Relaxed structures: CaZn2P2

The amount of Si in strained CaZn2P2 was varied, by putting it in place of one P atom in cells of 30, 20 and 10 atoms. In each cell the atoms and the lattice normal to the strained plane relaxed.

CaZn2P2 (C2/m), under +1.5% of biaxial strain in the (11-20) plane, relaxed in PBEsol (VASP):
{"group": "C2/m", "cell": {"a": 7.009, "b": 3.959, "c": 6.833, "beta": 90.0}, "sites": [["Ca", "2a", 0, 0, 0], ["P", "4i", 0.1668, 0.5, 0.7369], ["Zn", "4i", 0.1649, 0.5, 0.3675]]}

CaZn2P2 (C2/m), under +1.5% of biaxial strain in the (11-20) plane, relaxed in PBEsol+D3(BJ) (SIESTA):
{"group": "C2/m", "cell": {"a": 7.009, "b": 3.882, "c": 6.833, "beta": 90.0}, "sites": [["Ca", "2a", 0, 0, 0], ["P", "4i", 0.1679, 0.5, 0.738], ["Zn", "4i", 0.1615, 0.5, 0.3707]]}

Si substituting for P in CaZn2P2 (C2/m), under +1.5% of biaxial strain in the (11-20) plane, 8.33% Si, relaxed in PBEsol (VASP):
30
Lattice="6.8383 3.5069 -2.0014 -0.0101 7.0034 3.9509 6.8181 -3.5122 5.9274" pbc="T T T"
P 8.646 2.314 -0.008
Zn 4.26 2.364 -0.029
P 5.053 4.684 -0.022
Ca 6.829 7.022 -0.012
Zn 4.311 5.854 1.947
Zn 2.486 1.137 1.971
Zn 9.348 1.139 1.971
P 5.04 1.171 1.956
Ca 6.832 3.504 1.953
P 8.64 5.837 1.957
P 5.05 8.175 1.952
Ca 6.818 10.488 1.959
Ca 6.813 0.011 3.929
Zn 4.307 2.346 3.931
P 8.635 2.345 3.936
Zn 11.158 2.348 3.935
Zn 2.505 4.654 3.948
P 5.029 4.673 3.936
Zn 9.347 4.659 3.931
Ca 6.828 7.004 3.935
Si 8.586 -1.184 5.929
Zn 9.318 1.121 5.91
P 5.017 1.171 5.921
Ca 6.822 3.499 5.92
P 8.625 5.821 5.916
Zn 11.135 5.846 5.906
Zn 4.307 5.855 5.918
P 8.63 2.324 7.894
Zn 9.325 4.647 7.91
P 5.011 4.666 7.9

Si substituting for P in CaZn2P2 (C2/m), under +1.5% of biaxial strain in the (11-20) plane, 8.33% Si, relaxed in PBEsol+D3(BJ) (SIESTA):
30
Lattice="6.8372 3.5072 -1.9556 -0.0078 7.003 3.8666 6.8215 -3.5128 5.8065" pbc="T T T"
P 8.636 2.307 -0.003
Zn 4.235 2.39 -0.021
P 5.066 4.691 -0.017
Ca 6.829 7.024 -0.011
Zn 2.521 1.115 1.918
Zn 9.369 1.116 1.936
P 5.051 1.177 1.917
Ca 6.833 3.506 1.915
P 8.632 5.831 1.916
Zn 4.29 5.875 1.909
P 5.057 8.18 1.917
Ca 6.823 10.488 1.919
Zn 9.368 4.638 3.849
Ca 6.813 0.015 3.852
P 8.626 2.341 3.859
Zn 4.289 2.37 3.85
Zn 11.135 2.37 3.864
Zn 2.528 4.634 3.861
P 5.039 4.681 3.858
Ca 6.83 7.003 3.855
Si 8.578 -1.195 5.804
Zn 9.355 1.085 5.783
P 5.025 1.179 5.801
Ca 6.823 3.501 5.801
P 8.617 5.815 5.796
Zn 4.286 5.875 5.8
Zn 11.114 5.868 5.793
P 8.624 2.314 7.724
Zn 9.362 4.619 7.749
P 5.022 4.672 7.74

Si substituting for P in CaZn2P2 (C2/m), under +1.5% of biaxial strain in the (11-20) plane, 12.5% Si, relaxed in PBEsol (VASP):
20
Lattice="6.8333 0 -3.9518 6.8333 0 3.9518 0 -7.0086 -3.9518" pbc="T T T"
P 5.057 -5.825 -5.928
Ca 6.84 -3.522 -5.928
Ca 6.804 -6.994 -3.971
Zn 4.313 -4.649 -3.959
P 5.053 -2.336 -3.951
Ca 13.637 -6.994 -3.933
P 8.646 -4.676 -3.944
Zn 11.146 -4.649 -3.945
Zn 2.519 -5.854 -1.976
Zn 9.347 -5.883 -1.976
P 5.027 -5.831 -1.976
Ca 6.838 -3.497 -1.976
P 8.658 -1.173 -1.976
Zn 11.168 -1.161 -1.976
Zn 4.247 -1.147 -1.976
P 8.646 -4.676 -0.008
Zn 2.535 -2.362 -0.011
Zn 9.368 -2.362 0.011
P 5.053 -2.336 -0.001
Si 8.598 -1.168 1.976

Si substituting for P in CaZn2P2 (C2/m), under +1.5% of biaxial strain in the (11-20) plane, 12.5% Si, relaxed in PBEsol+D3(BJ) (SIESTA):
20
Lattice="6.8333 0 -3.8638 6.8333 0 3.8638 0 -7.0086 -3.8638" pbc="T T T"
P 5.065 -5.819 -5.796
Ca 6.845 -3.524 -5.796
Ca 6.803 -6.987 -3.881
Zn 4.291 -4.627 -3.873
Zn 11.124 -4.627 -3.855
P 5.061 -2.328 -3.864
Ca 13.637 -6.987 -3.846
P 8.634 -4.683 -3.85
Zn 2.536 -5.872 -1.932
Zn 9.372 -5.922 -1.932
P 5.034 -5.823 -1.932
Ca 6.838 -3.494 -1.932
P 8.648 -1.177 -1.932
Zn 4.228 -1.122 -1.932
Zn 11.144 -1.133 -1.932
P 8.634 -4.683 -0.014
Zn 2.562 -2.39 -0.017
Zn 9.395 -2.39 0.017
P 5.061 -2.328 0
Si 8.589 -1.178 1.932

Si substituting for P in CaZn2P2 (C2/m), under +1.5% of biaxial strain in the (11-20) plane, 25% Si, relaxed in PBEsol (VASP):
10
Lattice="0 0 -3.9533 0 3.5043 1.9766 13.6665 0 0" pbc="T T T"
Zn 9.461 1.12 -1.977
Zn 2.482 1.156 -1.977
P 4.986 1.181 -1.977
P 11.951 1.175 -1.977
Ca 0.02 3.503 -1.977
Ca 6.737 0.015 0
P 1.785 2.335 0
Si 8.647 2.327 0
Zn 11.148 2.349 0
Zn 4.283 2.36 0

Si substituting for P in CaZn2P2 (C2/m), under +1.5% of biaxial strain in the (11-20) plane, 25% Si, relaxed in PBEsol+D3(BJ) (SIESTA):
10
Lattice="0 0 -3.8637 0 3.5043 1.9319 13.6665 0 0" pbc="T T T"
Zn 2.502 1.127 -1.932
Zn 9.492 1.095 -1.932
P 4.989 1.199 -1.932
P 11.966 1.171 -1.932
Ca 0.02 3.494 -1.932
Ca 6.736 0.03 0
P 1.772 2.323 0
Si 8.637 2.325 0
Zn 4.253 2.395 0
Zn 11.133 2.362 0
